Crystal record: Ti2VSe6 (C2/m)

The starting structure is a calculated one from the Alexandria database (agm005755411).

We optimised the atoms and lattice with plane-wave r2SCAN+D3(BJ) in our DFT code, keeping the symmetry. For comparison we relaxed it with the hybrid HSE06+D3(BJ) (our DFT code) and rVV10 (our DFT code).

Computing times, on virtual CPUs of a shared AMD EPYC server
Method | k-points | One run
r2SCAN+D3(BJ) (our DFT code) | 8×4×8 | 2.5 min on 4 CPUs
rVV10 (our DFT code) | 8×4×8 | 69 s on 2 CPUs
r2SCAN+D3(BJ)-ATM (our DFT code) | 8×4×8 | 95 s on 2 CPUs
HSE03 (our DFT code) | 5×3×5 | 68 s on 6 CPUs
HSE06+D3(BJ) (our DFT code) | 8×4×8 | 1.7 min on 16 CPUs
PBEsol+DMFT (w2dynamics) | 10×6×10 | not given
One run is the wall time to compute the 9-atom cell from scratch, at fixed geometry with those k-points, plus any analysis of its bands, orbitals and charges, which differs between methods. DMFT's k-points and times are for primitive cells, which can have fewer atoms, and one run covers its bands and all the iterations of its loop.

r2SCAN+D3(BJ) tends to overstate a metal's moments. HSE06+D3(BJ) (our DFT code): In tests on layered crystals, this functional made a layer's own lattice about 1% too small, and put the layers about 3% too close. HSE06+D3(BJ) tends to make a metal's bands too wide and its moments too large, so a GGA is often nearer to measurement. Bulk Ti2VSe6 was computed with parallel spins. At its relaxed geometry under rVV10, the lower of two antiparallel starts ends within 15 meV per magnetic atom, so the true order is left open. That test may not hold for r2SCAN+D3(BJ), which finds much larger moments.

Property | r2SCAN+D3(BJ) | HSE06+D3(BJ) | rVV10
Formation energy (eV/atom) | −1.127 | −1.128 | −0.911
Spin moment per atom (μB) | 0.15 | 0.18 | 0.13
Volume per atom (Å³) | 21.89 | 20.49 | 22.55
Bulk modulus (GPa) | 37 | n/a | 36

It has no band gap in r2SCAN+D3(BJ), and the states at the Fermi level are mainly V d and Se p. It has none in HSE06+D3(BJ) either. VdW-DF2 in the program VASP disagrees on the volume per atom, giving 24.84 Å³. Local-orbital LDA in the program CP2K has no result, as it didn't converge within the allowed steps. Dynamical mean-field theory (PBEsol+DMFT in w2dynamics; U = 3.7 eV and J = 0.57 eV on Ti d; U = 4.9 eV and J = 0.64 eV on V d; a static U of 3 eV on Se p) describes the paramagnet at 600 K. Such results depend on U and J, and some true Mott insulators stay metals. The paramagnet is a metal whose quasiparticles are damped, so its mass enhancement is rough. It has a mass enhancement of 1.7 and unscreened d moments of up to 1.0 μB.

At 0 K, rVV10 finds no imaginary vibration at the zone centre.

{"space_group": "C2/m (No. 12)", "abc_angstrom": [16.098, 3.474, 7.431], "angles": [90, 108.55, 90], "sites": [["Ti", "4i", 0.6641, 0, 0.3283], ["V", "2a", 0, 0, 0], ["Se", "4i", 0.1653, 0, 0.0831], ["Se", "4i", 0.1678, 0, 0.5805], ["Se", "4i", 0.4997, 0, 0.244]]}